Computed properties of Sn3ZrS4Se4 (P-3m1)

This crystal was modelled from Sn3GeS4Se4 (P-3m1; itself made from SnSe2 by substitution) by replacing Ge by Zr.

How was it computed?
We optimised the atoms and lattice with plane-wave r2SCAN+D3(BJ) in VASP, keeping the symmetry. We then ran the hybrid HSE06@PBE (GPAW) on the result. For comparison we relaxed it with rev-vdW-DF2 (VASP).

Computing times, on virtual CPUs of a shared Intel Xeon server
Method | k-points | One run
r2SCAN+D3(BJ) (VASP) | 8×8×1 | not given
r2SCAN+D3(BJ) (GPAW) | 8×8×1 | 13 min on 8 CPUs
rev-vdW-DF2 (VASP) | 8×8×1 | not given
GLLB-SC (GPAW) | 8×8×1 | 3.2 min on 2 CPUs
HSE06@PBE (GPAW) | 5×5×1 | 2.1 min on 4 CPUs
One run is the wall time to compute the 12-atom cell from scratch, at fixed geometry with those k-points, plus any analysis of its bands, orbitals and charges, which differs between methods.

The formation energy's elemental references include the S8 molecule.

What does the calculation predict?
Property | Method and value
Band gap (eV) | r2SCAN+D3(BJ) gives 0.97, HSE06@PBE gives 1.33, rev-vdW-DF2 gives 0.50
Formation energy (eV/atom) | r2SCAN+D3(BJ) gives −0.820, rev-vdW-DF2 gives −0.711
Volume per atom (Å³) | r2SCAN+D3(BJ) gives 24.54, rev-vdW-DF2 gives 24.52
Harmonic-mean electron mass (m_e) | rev-vdW-DF2 gives 0.431

In r2SCAN+D3(BJ) the gap is indirect; the valence edge is mainly Se p. Local-orbital vdW-DF in the program SIESTA disagrees on the volume per atom, giving 27.63 Å³. The machine-learned potential PET-OMAD-S+D3(BJ) disagrees on the volume per atom, giving 22.28 Å³.

What is known of its stability?
At 0 K, the machine-learned potential PET-OMAD-S+D3(BJ) finds no imaginary vibration in a supercell of 48 atoms.

Where are the atoms?
The crystal is trigonal, P-3m1 (No. 164), with a = 3.744 Å, c = 24.259 Å. Its sites are S 2d (2/3, 1/3, 0.0580), 2d (1/3, 2/3, 0.1798); Zr 1a (0, 0, 0); Se 2d (1/3, 2/3, 0.4340), 2d (2/3, 1/3, 0.3049); Sn 2c (0, 0, 0.2392), 1b (0, 0, 1/2).